Relaxed structures: Ag6N2O6SeS

In Ag6N2O6SeS, every N atom was replaced by P or As. Each began in the structure of Ag6N2O6SeS, and the atoms and the lattice relaxed within its symmetry.

Ag6N2O6SeS (R3), relaxed in r2SCAN (our DFT code):
{"group": "R3", "cell": {"a": 8.357, "c": 11.533}, "sites": [["Ag", "9b", 0.0598, 0.7947, 0.5026], ["Ag", "9b", 0.0721, 0.2589, 0.006], ["N", "3a", 0, 0, 0.0872], ["N", "3a", 0, 0, 0.5674], ["O", "9b", 0.0514, 0.1872, 0.2699], ["O", "9b", 0.08, 0.8678, 0.772], ["S", "3a", 0, 0, 0.2226], ["Se", "3a", 0, 0, 0.717]]}

Ag6N2O6SeS (R3), relaxed in r2SCAN+D3(BJ) (our DFT code):
{"group": "R3", "cell": {"a": 8.307, "c": 11.386}, "sites": [["Ag", "9b", 0.0569, 0.7908, 0.5019], ["Ag", "9b", 0.0689, 0.2589, 0.0044], ["N", "3a", 0, 0, 0.0867], ["N", "3a", 0, 0, 0.566], ["O", "9b", 0.0579, 0.1898, 0.2715], ["O", "9b", 0.0863, 0.8723, 0.773], ["S", "3a", 0, 0, 0.2232], ["Se", "3a", 0, 0, 0.717]]}

Ag6N2O6SeS (R3), relaxed in LDA (CP2K):
{"group": "R3", "cell": {"a": 8.184, "c": 11.309}, "sites": [["Ag", "9b", 0.0521, 0.7872, 0.5022], ["Ag", "9b", 0.0672, 0.2567, 0.0032], ["N", "3a", 0, 0, 0.0853], ["N", "3a", 0, 0, 0.563], ["O", "9b", 0.057, 0.1931, 0.272], ["O", "9b", 0.09, 0.8691, 0.7746], ["S", "3a", 0, 0, 0.2237], ["Se", "3a", 0, 0, 0.7175]]}

Ag6P2O6SeS (R3), relaxed in PBEsol (our DFT code):
{"group": "R3", "cell": {"a": 8.636, "c": 12.342}, "sites": [["Ag", "9b", 0.0447, 0.4514, 0.677], ["Ag", "9b", 0.0461, 0.6145, 0.1706], ["O", "9b", 0.0661, 0.1864, 0.2723], ["O", "9b", 0.0931, 0.8844, 0.7782], ["P", "3a", 0, 0, 0.0558], ["P", "3a", 0, 0, 0.5372], ["S", "3a", 0, 0, 0.2316], ["Se", "3a", 0, 0, 0.7264]]}

Ag6P2O6SeS (R3), relaxed in LDA (CP2K):
{"group": "R3", "cell": {"a": 8.519, "c": 12.027}, "sites": [["Ag", "9b", 0.0418, 0.7528, 0.5047], ["Ag", "9b", 0.0426, 0.4382, 0.6775], ["O", "9b", 0.0778, 0.1902, 0.2728], ["O", "9b", 0.1058, 0.8925, 0.7796], ["P", "3a", 0, 0, 0.0523], ["P", "3a", 0, 0, 0.5333], ["S", "3a", 0, 0, 0.2301], ["Se", "3a", 0, 0, 0.7254]]}

Ag6As2O6SeS (R3), relaxed in PBEsol (our DFT code):
{"group": "R3", "cell": {"a": 8.708, "c": 12.573}, "sites": [["Ag", "9b", 0.0295, 0.4331, 0.6862], ["Ag", "9b", 0.0374, 0.6242, 0.1664], ["As", "3a", 0, 0, 0.0492], ["As", "3a", 0, 0, 0.527], ["O", "9b", 0.0776, 0.1867, 0.2739], ["O", "9b", 0.103, 0.2071, 0.7772], ["S", "3a", 0, 0, 0.2333], ["Se", "3a", 0, 0, 0.7251]]}

Ag6As2O6SeS (R3), relaxed in r2SCAN+D3(BJ) (our DFT code):
{"group": "R3", "cell": {"a": 8.743, "c": 12.307}, "sites": [["Ag", "9b", 0.0302, 0.4286, 0.6807], ["Ag", "9b", 0.0324, 0.62, 0.1738], ["As", "3a", 0, 0, 0.0443], ["As", "3a", 0, 0, 0.5279], ["O", "9b", 0.0847, 0.1852, 0.2723], ["O", "9b", 0.0961, 0.2042, 0.7787], ["S", "3a", 0, 0, 0.2307], ["Se", "3a", 0, 0, 0.7259]]}

Ag6As2O6SeS (R3), relaxed in LDA (CP2K):
{"group": "R3", "cell": {"a": 8.597, "c": 12.278}, "sites": [["Ag", "9b", 0.0255, 0.4236, 0.6884], ["Ag", "9b", 0.035, 0.6311, 0.1688], ["As", "3a", 0, 0, 0.0435], ["As", "3a", 0, 0, 0.523], ["O", "9b", 0.086, 0.1894, 0.2727], ["O", "9b", 0.0972, 0.2107, 0.7785], ["S", "3a", 0, 0, 0.23], ["Se", "3a", 0, 0, 0.7238]]}
